Relaxed structures: TiO2

A uniaxial stress strained TiO2 along [010]. Positive strain is tensile. The atoms and the rest of the lattice relaxed, so that the only stress is the imposed one.

TiO2 (Pna21), relaxed in PBEsol (our DFT code):
{"group": "Pna2_1", "cell": {"a": 5.893, "b": 8.333, "c": 5.892}, "sites": [["O", "4a", 0, 0.0013, 0.751], ["O", "4a", 0.2483, 0.7492, 0.5036], ["Ti", "4a", 0.0009, 0.125, 0.0023]]}

TiO2 (Pna21), relaxed in LDA+U (SIESTA):
{"group": "Pna2_1", "cell": {"a": 5.916, "b": 8.366, "c": 5.916}, "sites": [["O", "4a", 0, 0.0014, 0.7509], ["O", "4a", 0.2482, 0.7491, 0.5037], ["Ti", "4a", 0.0009, 0.125, 0.0023]]}

TiO2 (Pna21), -2% uniaxial strain along [010], relaxed in PBEsol (our DFT code):
{"group": "Pna2_1", "cell": {"a": 5.944, "b": 8.167, "c": 5.944}, "sites": [["O", "4a", 0, 0.0017, 0.7507], ["O", "4a", 0.2481, 0.749, 0.504], ["Ti", "4a", 0.001, 0.125, 0.0023]]}

TiO2 (Pna21), -2% uniaxial strain along [010], relaxed in r2SCAN (our DFT code):
{"group": "Pna2_1", "cell": {"a": 5.953, "b": 8.179, "c": 5.952}, "sites": [["O", "4a", 0, 0.0018, 0.7506], ["O", "4a", 0.248, 0.749, 0.504], ["Ti", "4a", 0.001, 0.125, 0.0023]]}

TiO2 (Pna21), -2% uniaxial strain along [010], relaxed in LDA+U (SIESTA):
{"group": "Pna2_1", "cell": {"a": 5.969, "b": 8.199, "c": 5.968}, "sites": [["O", "4a", 0, 0.0018, 0.7505], ["O", "4a", 0.2479, 0.7489, 0.5041], ["Ti", "4a", 0.001, 0.125, 0.0023]]}

TiO2 (Pna21), -1% uniaxial strain along [010], relaxed in PBEsol (our DFT code):
{"group": "Pna2_1", "cell": {"a": 5.918, "b": 8.25, "c": 5.918}, "sites": [["O", "4a", 0, 0.0015, 0.7509], ["O", "4a", 0.2483, 0.7491, 0.5037], ["Ti", "4a", 0.0009, 0.125, 0.0023]]}

TiO2 (Pna21), -1% uniaxial strain along [010], relaxed in r2SCAN (our DFT code):
{"group": "Pna2_1", "cell": {"a": 5.927, "b": 8.262, "c": 5.927}, "sites": [["O", "4a", 0, 0.0014, 0.7509], ["O", "4a", 0.2483, 0.7491, 0.5037], ["Ti", "4a", 0.0009, 0.125, 0.0023]]}

TiO2 (Pna21), -1% uniaxial strain along [010], relaxed in LDA+U (SIESTA):
{"group": "Pna2_1", "cell": {"a": 5.942, "b": 8.283, "c": 5.942}, "sites": [["O", "4a", 0, 0.0015, 0.7508], ["O", "4a", 0.2482, 0.7491, 0.5038], ["Ti", "4a", 0.0009, 0.125, 0.0023]]}

TiO2 (Pna21), +1% uniaxial strain along [010], relaxed in PBEsol (our DFT code):
{"group": "Pna2_1", "cell": {"a": 5.867, "b": 8.417, "c": 5.867}, "sites": [["O", "4a", 0, 0.0008, 0.7515], ["O", "4a", 0.2486, 0.7493, 0.5031], ["Ti", "4a", 0.0007, 0.125, 0.0023]]}

TiO2 (Pna21), +1% uniaxial strain along [010], relaxed in r2SCAN (our DFT code):
{"group": "Pna2_1", "cell": {"a": 5.875, "b": 8.429, "c": 5.875}, "sites": [["O", "4a", 0, 0.0006, 0.7517], ["O", "4a", 0.2488, 0.7494, 0.5029], ["Ti", "4a", 0.0006, 0.125, 0.0023]]}

TiO2 (Pna21), +1% uniaxial strain along [010], relaxed in LDA+U (SIESTA):
{"group": "Pna2_1", "cell": {"a": 5.89, "b": 8.45, "c": 5.889}, "sites": [["O", "4a", 0, 0.0007, 0.7516], ["O", "4a", 0.2486, 0.7493, 0.503], ["Ti", "4a", 0.0007, 0.125, 0.0023]]}

TiO2 (Pna21), +2% uniaxial strain along [010], relaxed in PBEsol (our DFT code):
{"group": "Pna2_1", "cell": {"a": 5.841, "b": 8.5, "c": 5.841}, "sites": [["O", "4a", 0, 0.0006, 0.7517], ["O", "4a", 0.2488, 0.7494, 0.5029], ["Ti", "4a", 0.0006, 0.125, 0.0023]]}

TiO2 (Pna21), +2% uniaxial strain along [010], relaxed in r2SCAN (our DFT code):
{"group": "Pna2_1", "cell": {"a": 5.849, "b": 8.513, "c": 5.849}, "sites": [["O", "4a", 0, 0.0004, 0.7519], ["O", "4a", 0.249, 0.7495, 0.5027], ["Ti", "4a", 0.0005, 0.125, 0.0023]]}

TiO2 (Pna21), +2% uniaxial strain along [010], relaxed in LDA+U (SIESTA):
{"group": "Pna2_1", "cell": {"a": 5.863, "b": 8.534, "c": 5.863}, "sites": [["O", "4a", 0, 0.0005, 0.7518], ["O", "4a", 0.2488, 0.7495, 0.5028], ["Ti", "4a", 0.0006, 0.125, 0.0023]]}

TiO2 (Pna21), +2% uniaxial strain along [010], other dimensions held, relaxed in PBEsol (our DFT code):
{"group": "Pna2_1", "cell": {"a": 5.893, "b": 8.5, "c": 5.893}, "sites": [["O", "4a", 0, 0.9999, 0.7524], ["O", "4a", 0.2498, 0.7499, 0.5022], ["Ti", "4a", 0.0001, 0.125, 0.0023]]}

TiO2 (Pna21), +2% uniaxial strain along [010], other dimensions held, relaxed in r2SCAN (our DFT code):
{"group": "Pnma", "cell": {"a": 5.901, "b": 5.901, "c": 8.513}, "sites": [["O", "4a", 0, 0, 0], ["O", "4c", 0.2499, 0.75, 0.75], ["Ti", "4c", 0.0001, 0.25, 0.125]]}

TiO2 (Pna21), +2% uniaxial strain along [010], other dimensions held, relaxed in LDA+U (SIESTA):
{"group": "Pna2_1", "cell": {"a": 5.916, "b": 8.534, "c": 5.916}, "sites": [["O", "4a", 0, 0.0001, 0.2524], ["O", "4a", 0.2499, 0.75, 0.5022], ["Ti", "4a", 0, 0.125, 0.0023]]}
